Cubic Mn2Ni2OF6 from first principles

The starting structure is that of Mn2Hg2SF6 (Fd-3m), with Mn replaced by Ni, S replaced by O, and Hg replaced by Mn.

VASP relaxed the atoms and the lattice in PBE+U, with PBE PAW potentials (O, F, Mn_pv, Ni_pv), a 520 eV cutoff, Gaussian smearing of 0.05 eV, U = 3.9 eV on Mn d, U = 6.2 eV on Ni d and 4×4×4 k-points along the computed cell's own vectors. r2SCAN was run once at that geometry, with no U, from the same starting spins. The spins are collinear and spin–orbit coupling is left out, so no moment has an orbital part. An atom's moment is the part within a sphere round it, so the atoms' moments needn't add up to the cell's. In a test, such moments on V to Ni lay typically 0.2 to 0.4 μB from measured ordered moments. In a test, a search of spin orders like the one below ended with antiparallel spins for three in four known antiferromagnets, and with parallel ones for seven in eight ferromagnets.

Computing times, on virtual CPUs of a shared Intel Xeon server
Method | k-points | Work | Runs | Total CPU time
PBE+U (VASP) | 4×4×4 | 1 cell of 22 atoms, relaxed | 5 | 3.4 h
r2SCAN (VASP) | 4×4×4 | 1 cell of 22 atoms, fixed geometry | 1 | 80 min
A total includes any relaxation, mostly from another method's geometry, and further runs for band edges, spin states, other properties or references, whose cells and meshes can differ.

The PBE+U formation energy is against the pure elements, each relaxed by the same method but with no U on Mn or Ni. It includes the fitted corrections of Wang et al. (2021) that the Materials Project uses: −0.687 eV for each O, −0.462 eV for each F, −1.668 eV for each Mn and −2.541 eV for each Ni. In a test on known compounds, such values lay typically 0.05 eV per atom from measured enthalpies, and over 0.18 in one case of ten. It doesn't show whether the crystal is stable against other compounds.

The crystal is cubic (Fd-3m). Its 22-atom cell in extended XYZ format, in Å:
22
Lattice="0 5.0752 5.0752 5.0752 0 5.0752 5.0752 5.0752 0" pbc="T T T"
O 5.075 5.075 5.075
O 7.613 7.613 7.613
F 5.075 2.123 5.075
F 5.075 5.075 8.027
F 2.538 0.414 2.538
F 5.075 8.027 5.075
F 2.538 2.538 0.414
F 0.414 2.538 2.538
F 5.075 5.075 2.123
F 2.538 2.538 4.661
F 2.538 4.661 2.538
F 8.027 5.075 5.075
F 2.123 5.075 5.075
F 4.661 2.538 2.538
Mn 3.806 3.806 6.344
Mn 3.806 6.344 3.806
Mn 6.344 3.806 3.806
Mn 6.344 6.344 6.344
Ni 3.806 3.806 1.269
Ni 3.806 1.269 3.806
Ni 1.269 3.806 3.806
Ni 1.269 1.269 1.269

Spin moments in μB, in the same order of atoms:
PBE+U: 0.00 0.00 0.00 0.00 0.00 0.00 0.00 −0.03 0.00 0.00 0.00 0.03 −0.03 0.03 4.68 4.68 −4.68 −4.68 1.83 1.83 −1.83 −1.83
r2SCAN: 0.00 0.00 0.00 0.00 0.00 0.00 0.00 −0.04 0.00 0.00 0.00 0.04 −0.04 0.04 4.61 4.61 −4.61 −4.61 1.74 1.74 −1.74 −1.74

Net spin moment of the 22-atom cell: PBE+U gives 0.00 μB, r2SCAN gives 0.00 μB
Formation energy: PBE+U gives −2.400 eV/atom
Volume: PBE+U gives 11.88 Å³ per atom

In PBE+U the state given has antiparallel spins that cancel, and a gap at the computed k-points. Its spins started with sizes of 5 μB on Mn and 3 μB on Ni. The crystal was first relaxed from a start with parallel spins, and two other patterns of signs were then tried at that geometry. The lower lay 11 meV per atom of Mn or Ni below the first state, so it was relaxed in its turn and is the one given. The first had parallel spins, with a net moment of 28.00 μB for this cell. An order that wasn't tried may lie lower. The relaxation kept the symmetry of the atoms and their starting spins. Any distortions of under 0.02 Å were then averaged out.